Relaxed structures: AlNi

The outermost plane of Al on both faces of a (110) film of AlNi was replaced by Ti, Sn or W. The film has 10 atoms in its cell. They relaxed, at the in-plane lattice that an earlier step gave it.

A (110) film of AlNi, about 10 Å thick, relaxed in PBE (VASP):
10
Lattice="4.0912 0 0 0 2.8929 0 0 0 21.1824" pbc="T T F"
Al 2.046 0 6.434
Ni 0 1.446 6.593
Al 0 0 8.534
Ni 2.046 1.446 8.579
Al 2.046 0 10.591
Ni 0 1.446 10.591
Al 0 0 12.649
Ni 2.046 1.446 12.603
Ni 0 1.446 14.589
Al 2.046 0 14.749

A (110) film of AlNi, about 10 Å thick, with Ti for the outermost Al, relaxed in PBE (VASP):
10
Lattice="4.0912 0 0 0 2.8929 0 0 0 21.3149" pbc="T T F"
Ti 2.046 0 6.381
Ni 0 1.446 6.675
Ni 2.046 1.446 8.507
Al 0 0 8.626
Al 2.046 0 10.657
Ni 0 1.446 10.657
Al 0 0 12.689
Ni 2.046 1.446 12.808
Ni 0 1.446 14.64
Ti 2.046 0 14.934

A (110) film of AlNi, about 10 Å thick, with Sn for the outermost Al, relaxed in PBE (VASP):
10
Lattice="4.0912 0 0 0 2.8929 0 0 0 21.3149" pbc="T T F"
Sn 2.046 0 6.063
Ni 0 1.446 6.71
Al 0 0 8.64
Ni 2.046 1.446 8.615
Al 2.046 0 10.657
Ni 0 1.446 10.657
Al 0 0 12.675
Ni 2.046 1.446 12.7
Ni 0 1.446 14.605
Sn 2.046 0 15.252

A (110) film of AlNi, about 10 Å thick, with W for the outermost Al, spin-polarized, relaxed in PBE (VASP):
10
Lattice="4.0912 0 0 0 2.8929 0 0 0 21.3149" pbc="T T F"
W 2.046 0 6.368
Ni 0 1.446 6.665
Ni 2.046 1.446 8.523
Al 0 0 8.627
Al 2.046 0 10.657
Ni 0 1.446 10.657
Al 0 0 12.688
Ni 2.046 1.446 12.792
Ni 0 1.446 14.65
W 2.046 0 14.947
